Relaxed structures: Pd5Au2Sb

One point defect at a time was put into Pd5Au2Sb: Au-on-Pd antisite (next to 4 Au, 6 Pd and 2 Sb); Sb vacancy; O interstitial. The perfect cell has 32 atoms. Its lattice was held, and the atoms relaxed.

Pd5Au2Sb (C2/m), relaxed in r2SCAN:
{"group": "C2/m", "cell": {"a": 5.84, "b": 5.84, "c": 8.122, "beta": 111.07}, "sites": [["Au", "4i", 0.2487, 0, 0.4974], ["Pd", "2a", 0, 0, 0], ["Pd", "8j", 0.1281, 0.25, 0.7558], ["Sb", "2b", 0, 0.5, 0]]}

Pd5Au2Sb (C2/m), relaxed in PBEsol:
{"group": "C2/m", "cell": {"a": 5.773, "b": 5.773, "c": 8.092, "beta": 110.9}, "sites": [["Au", "4i", 0.249, 0, 0.498], ["Pd", "2a", 0, 0, 0], ["Pd", "8j", 0.1273, 0.25, 0.7549], ["Sb", "2b", 0, 0.5, 0]]}

A neutral Au-on-Pd antisite (next to 4 Au, 6 Pd and 2 Sb) in Pd5Au2Sb (C2/m), 32-atom cell, relaxed in r2SCAN:
32
Lattice="-2.0648 -2.0648 7.5787 8.2593 0 0 0 8.2593 0" pbc="T T T"
Pd 4.065 0.158 0.018
Pd 4.2 3.97 0.007
Sb 2.034 6.23 0.011
Sb 6.224 6.164 0.005
Pd 4.129 6.188 1.736
Pd 6.196 0.013 1.791
Pd 0 2.07 1.819
Pd 2.062 4.116 1.782
Pd 2.061 0.011 1.908
Pd 6.198 4.118 1.902
Pd -0.001 6.189 1.873
Au 4.13 2.069 2.036
Au 4.15 -0.079 3.78
Au -0.02 0.006 3.752
Au 2.004 2.109 3.847
Au 6.258 2.058 3.844
Au 0.024 4.126 3.775
Au 4.103 4.202 3.804
Au 2.076 6.157 3.789
Au 6.182 6.2 3.787
Pd 2.06 -0.009 5.629
Pd 6.2 -0.01 5.717
Pd 4.123 2.076 5.658
Pd 6.197 4.14 5.699
Pd 0.008 6.183 5.674
Pd 0.009 2.082 5.797
Pd 2.064 4.139 5.85
Pd 4.12 6.182 5.79
Sb -0.04 -0.023 7.523
Sb 4.173 0.021 7.516
Pd 6.129 2.091 7.564
Pd -2.006 6.168 7.576

A neutral Au-on-Pd antisite (next to 4 Au, 6 Pd and 2 Sb) in Pd5Au2Sb (C2/m), 32-atom cell, relaxed in PBEsol:
32
Lattice="-2.0412 -2.0412 7.5592 8.1646 0 0 0 8.1646 0" pbc="T T T"
Pd 4.044 0.11 0.014
Pd 4.127 3.971 0.005
Sb 2.025 6.146 0.009
Sb 6.139 6.106 0.004
Pd 6.126 0.01 1.819
Pd 0 2.045 1.835
Pd 2.037 4.07 1.809
Pd 4.081 6.119 1.776
Pd 2.036 0.011 1.886
Pd 6.129 4.073 1.883
Pd 0 6.12 1.864
Au 4.083 2.044 1.993
Au 4.092 -0.058 3.776
Au -0.01 0.002 3.752
Au 6.171 2.04 3.825
Au 1.995 2.069 3.829
Au 0.016 4.081 3.768
Au 4.065 4.135 3.793
Au 2.046 6.099 3.779
Au 6.117 6.124 3.776
Pd 2.036 -0.008 5.643
Pd 6.129 -0.009 5.688
Pd 4.078 2.051 5.661
Pd 6.127 4.091 5.691
Pd 0.005 6.113 5.67
Pd 4.075 6.113 5.744
Pd 0.007 2.056 5.751
Pd 2.04 4.091 5.789
Sb -0.043 -0.016 7.508
Sb 4.127 0.013 7.504
Pd 6.083 2.057 7.547
Pd -2.007 6.108 7.556

A neutral Sb vacancy in Pd5Au2Sb (C2/m), 32-atom cell, relaxed in r2SCAN:
{"group": "C2/m", "cell": {"a": 11.68, "b": 11.68, "c": 8.122, "beta": 111.07}, "sites": [["Au", "4i", 0.1237, 0, 0.4972], ["Au", "4i", 0.1266, 0.5, 0.5038], ["Au", "8j", 0.1241, 0.2494, 0.4966], ["Pd", "4g", 0, 0.2459, 0], ["Pd", "4i", 0.2458, 0, 0], ["Pd", "8j", 0.0643, 0.3753, 0.7588], ["Pd", "8j", 0.0649, 0.125, 0.7584], ["Pd", "8j", 0.1852, 0.1252, 0.2412], ["Pd", "8j", 0.1853, 0.3755, 0.2416], ["Sb", "2b", 0, 0.5, 0], ["Sb", "4e", 0.25, 0.25, 0]]}

A neutral Sb vacancy in Pd5Au2Sb (C2/m), 32-atom cell, relaxed in PBEsol:
{"group": "C2/m", "cell": {"a": 11.546, "b": 11.546, "c": 8.092, "beta": 110.9}, "sites": [["Au", "4i", 0.1241, 0, 0.4986], ["Au", "4i", 0.1263, 0.5, 0.5029], ["Au", "8j", 0.1244, 0.2495, 0.4978], ["Pd", "4g", 0, 0.2456, 0], ["Pd", "4i", 0.2456, 0, 0.0001], ["Pd", "8j", 0.0639, 0.1243, 0.7578], ["Pd", "8j", 0.0642, 0.375, 0.7575], ["Pd", "8j", 0.1848, 0.1245, 0.2422], ["Pd", "8j", 0.1857, 0.3751, 0.2428], ["Sb", "2b", 0, 0.5, 0], ["Sb", "4e", 0.25, 0.25, 0]]}

A neutral O interstitial in Pd5Au2Sb (C2/m), 32-atom cell, relaxed in r2SCAN:
33
Lattice="-2.0648 -2.0648 7.5787 8.2593 0 0 0 8.2593 0" pbc="T T T"
Sb 6.168 2.038 0.541
Pd 2.04 -0.027 1.671
Pd 2.053 4.157 1.709
Pd 0.027 6.183 1.709
Pd 4.102 6.17 1.671
Pd 6.227 -0.167 1.847
Pd 0.121 2.065 1.849
Pd 3.962 2.098 1.847
Pd 6.194 4.251 1.849
Au 4.084 -0.045 3.549
Au 0.038 -0.037 3.67
Au 6.205 2.075 3.72
Au 0.027 4.157 3.703
Au 4.093 4.168 3.67
Au 2.052 6.181 3.694
Au 2.043 2.083 3.789
Au 6.213 6.173 3.789
Pd 6.336 0.017 5.543
Pd 4.146 2.206 5.543
Pd 1.959 -0.014 5.57
Pd 4.115 6.089 5.57
Pd -0.005 2.104 5.683
Pd 2.029 4.148 5.712
Pd 6.234 4.125 5.683
Pd 0.018 6.159 5.712
O 4.176 0.046 6.146
Pd 2.164 -1.966 7.503
Pd 6.105 -1.982 7.47
Sb -0.012 0.011 7.456
Pd 2.148 1.975 7.47
Pd 6.119 1.989 7.493
Sb -0.015 4.115 7.482
Sb 4.141 4.117 7.456

A neutral O interstitial in Pd5Au2Sb (C2/m), 32-atom cell, relaxed in PBEsol:
33
Lattice="-2.0412 -2.0412 7.5592 8.1646 0 0 0 8.1646 0" pbc="T T T"
Sb 6.103 2.021 0.524
Pd 2.018 -0.026 1.684
Pd 2.03 4.109 1.718
Pd 0.026 6.113 1.718
Pd 4.056 6.1 1.684
Pd 6.156 -0.158 1.844
Pd 3.924 2.073 1.844
Pd 0.12 2.04 1.852
Pd 6.122 4.203 1.852
Au 4.042 -0.04 3.548
Au 0.034 -0.034 3.669
Au 6.133 2.051 3.701
Au 0.025 4.107 3.699
Au 4.049 4.117 3.669
Au 2.028 6.111 3.683
Au 2.023 2.057 3.774
Au 6.14 6.105 3.774
Pd 6.249 0.018 5.529
Pd 4.101 2.166 5.529
Pd 1.945 -0.013 5.554
Pd 4.069 6.027 5.554
Pd -0.006 2.075 5.659
Pd 2.011 4.098 5.684
Pd 6.157 4.076 5.659
Pd 0.016 6.093 5.684
O 4.119 0.037 6.094
Sb -0.011 0.01 7.443
Sb 4.092 4.071 7.443
Pd 2.131 -1.951 7.481
Pd 6.04 -1.962 7.451
Pd 2.121 1.958 7.451
Pd 6.048 1.966 7.475
Sb -0.012 4.07 7.464
